Relaxed structures: MgScGaO4

In MgScGaO4, one Ga atom in 4 was replaced by Ti or Pb. All runs used one cell of 28 atoms, in which the atoms and the lattice relaxed.

MgScGaO4 (R3m), relaxed in LDA (VASP):
{"group": "R3m", "cell": {"a": 3.269, "c": 24.797}, "sites": [["Ga", "3a", 0, 0, 0.2135], ["Mg", "3a", 0, 0, 0.7825], ["O", "3a", 0, 0, 0.1348], ["O", "3a", 0, 0, 0.2906], ["O", "3a", 0, 0, 0.7032], ["O", "3a", 0, 0, 0.8778], ["Sc", "3a", 0, 0, 0.9977]]}

Ti substituting for Ga in MgScGaO4 (R3m), 1 in 4, spin-polarized, relaxed in LDA (VASP):
{"group": "R3m", "cell": {"a": 6.563, "c": 24.88}, "sites": [["Ga", "9b", 0.0003, 0.5002, 0.2867], ["Mg", "3a", 0, 0, 0.717], ["Mg", "9b", 0.1667, 0.3333, 0.0514], ["O", "3a", 0, 0, 0.2084], ["O", "3a", 0, 0, 0.3664], ["O", "3a", 0, 0, 0.6222], ["O", "3a", 0, 0, 0.7963], ["O", "9b", 0.0019, 0.5009, 0.6223], ["O", "9b", 0.1669, 0.3338, 0.6989], ["O", "9b", 0.167, 0.3341, 0.1304], ["O", "9b", 0.1676, 0.3352, 0.5427], ["Sc", "3a", 0, 0, 0.5028], ["Sc", "9b", 0.0017, 0.5009, 0.5014], ["Ti", "3a", 0, 0, 0.2853]]}

Pb substituting for Ga in MgScGaO4 (R3m), 1 in 4, spin-polarized, relaxed in LDA (VASP):
{"group": "R3m", "cell": {"a": 6.653, "c": 25.134}, "sites": [["Ga", "9b", 0.0035, 0.5018, 0.7858], ["Mg", "3a", 0, 0, 0.2174], ["Mg", "9b", 0.007, 0.5035, 0.2182], ["O", "3a", 0, 0, 0.1224], ["O", "3a", 0, 0, 0.2963], ["O", "3a", 0, 0, 0.7007], ["O", "3a", 0, 0, 0.875], ["O", "9b", 0.0017, 0.5009, 0.7086], ["O", "9b", 0.0053, 0.5027, 0.8665], ["O", "9b", 0.0355, 0.5178, 0.1257], ["O", "9b", 0.1667, 0.3334, 0.63], ["Pb", "3a", 0, 0, 0.7863], ["Sc", "3a", 0, 0, 0.0002], ["Sc", "9b", 0.0028, 0.5014, 0.9991]]}
